Relaxed structures: InGaB2N4

In InGaB2N4, a fraction x of the In atoms was replaced by Sc. Every composition used one cell of 16 atoms with 2 of these sites, and the atoms and the lattice relaxed.

ScGaB2N4 (C2), relaxed in PBEsol (VASP):
{"group": "C2", "cell": {"a": 6.267, "b": 6.962, "c": 4.432, "beta": 134.99}, "sites": [["B", "2a", 0, 0, 0], ["B", "2b", 0, 0.75, 0.5], ["Ga", "2b", 0, 0.2501, 0.5], ["N", "4c", 0.1662, 0.8705, 0.4043], ["N", "4c", 0.2381, 0.1295, 0.072], ["Sc", "2a", 0, 0.4999, 0]]}
